Relaxed structures: Ag

Shear strain was applied to pure Ag between [110] and [001]. The strain is the decrease of the right angle between them, in hundredths of a radian. Only the atoms relaxed in the strained cells.

Ag (Fm-3m), +1.5% shear strain between [110] and [001], relaxed in PBEsol (our DFT code):
{"group": "C2/m", "cell": {"a": 4.928, "b": 2.866, "c": 2.866, "beta": 124.69}, "sites": [["Ag", "2a", 0, 0, 0]]}

Ag (Fm-3m), +1.5% shear strain between [110] and [001], relaxed in r2SCAN (our DFT code):
{"group": "C2/m", "cell": {"a": 4.99, "b": 2.902, "c": 2.902, "beta": 124.69}, "sites": [["Ag", "2a", 0, 0, 0]]}

Ag (Fm-3m), +1.5% shear strain between [110] and [001], relaxed in AM05 (SIESTA):
{"group": "C2/m", "cell": {"a": 4.943, "b": 2.874, "c": 2.874, "beta": 124.69}, "sites": [["Ag", "2a", 0, 0, 0]]}

Ag (Fm-3m), +3% shear strain between [110] and [001], relaxed in PBEsol (our DFT code):
{"group": "C2/m", "cell": {"a": 4.893, "b": 2.866, "c": 2.866, "beta": 124.11}, "sites": [["Ag", "2a", 0, 0, 0]]}

Ag (Fm-3m), +3% shear strain between [110] and [001], relaxed in r2SCAN (our DFT code):
{"group": "C2/m", "cell": {"a": 4.955, "b": 2.902, "c": 2.902, "beta": 124.11}, "sites": [["Ag", "2a", 0, 0, 0]]}

Ag (Fm-3m), +3% shear strain between [110] and [001], relaxed in AM05 (SIESTA):
{"group": "C2/m", "cell": {"a": 4.908, "b": 2.874, "c": 2.875, "beta": 124.11}, "sites": [["Ag", "2a", 0, 0, 0]]}

Ag (Fm-3m), +4.5% shear strain between [110] and [001], relaxed in PBEsol (our DFT code):
{"group": "C2/m", "cell": {"a": 4.858, "b": 2.866, "c": 2.866, "beta": 123.54}, "sites": [["Ag", "2a", 0, 0, 0]]}

Ag (Fm-3m), +4.5% shear strain between [110] and [001], relaxed in AM05 (VASP):
{"group": "C2/m", "cell": {"a": 4.858, "b": 2.865, "c": 2.866, "beta": 123.54}, "sites": [["Ag", "2a", 0, 0, 0]]}

Ag (Fm-3m), +4.5% shear strain between [110] and [001], relaxed in r2SCAN (our DFT code):
{"group": "C2/m", "cell": {"a": 4.919, "b": 2.902, "c": 2.902, "beta": 123.54}, "sites": [["Ag", "2a", 0, 0, 0]]}
